Crystal record: CsRb3Pd2H8 (P-4)

CsRb3Pd2H8 was built from Cs2PdH4 (P42/mnm) by replacing 75% of the Cs by Rb in an ordered pattern.

Method
We optimised the atoms and lattice with plane-wave r2SCAN in our DFT code, keeping the symmetry. We then ran the hybrid HSE06 (our DFT code) on the result. For comparison we relaxed it with PBEsol (our DFT code).

Computing times, on virtual CPUs of a shared AMD EPYC server
Method | k-points | One run
r2SCAN (our DFT code) | 5×5×3 | 53 s on 1 CPU
PBEsol (our DFT code) | 5×5×3 | 37 s on 1 CPU
TPSS (Quantum ESPRESSO) | 5×5×3 | not given
HSE06 (our DFT code) | 3×3×2 | 40 s on 1 CPU
One run is the wall time to compute the 14-atom cell from scratch, at fixed geometry with those k-points, plus any analysis of its bands, orbitals and charges, which differs between methods.

Structure
data_CsRb3Pd2H8
_symmetry_space_group_name_H-M 'P-4'
_symmetry_Int_Tables_number 81
_cell_length_a 5.961
_cell_length_b 5.961
_cell_length_c 8.65
_cell_angle_alpha 90
_cell_angle_beta 90
_cell_angle_gamma 90
loop_
_atom_site_label
_atom_site_fract_x
_atom_site_fract_y
_atom_site_fract_z
H1 0 0.5 0.0528
H2 0 0.5 0.4336
H3 0.2074 0.317 0.2431
Pd1 0 0.5 0.2431
Rb1 0.5 0.5 0
Rb2 0.5 0.5 0.5
Rb3 0 0 0
Cs1 0 0 0.5

Cs has 8 H at 3.04 to 3.17 Å; Rb has 8 H at 2.94 to 3.09 Å.

Properties
Band gap (eV): r2SCAN gives 3.27, HSE06 gives 4.29, PBEsol gives 3.05
Formation energy (eV/atom): r2SCAN gives −0.346, PBEsol gives −0.309
Volume per atom (Å³): r2SCAN gives 21.95, PBEsol gives 21.19
Mean static permittivity: r2SCAN gives 5.7, PBEsol gives 6.2
Bulk modulus (GPa): PBEsol gives 14
Harmonic-mean electron mass (m_e): r2SCAN gives 0.994, PBEsol gives 1.030

In r2SCAN the gap is direct; the valence edge is mainly Pd d.

Stability
At 0 K, r2SCAN finds no imaginary vibration at the zone centre. Its r2SCAN energy of mixing from Cs2PdH4 and Rb2PdH4 in the P42/mnm structure is +3 meV/atom.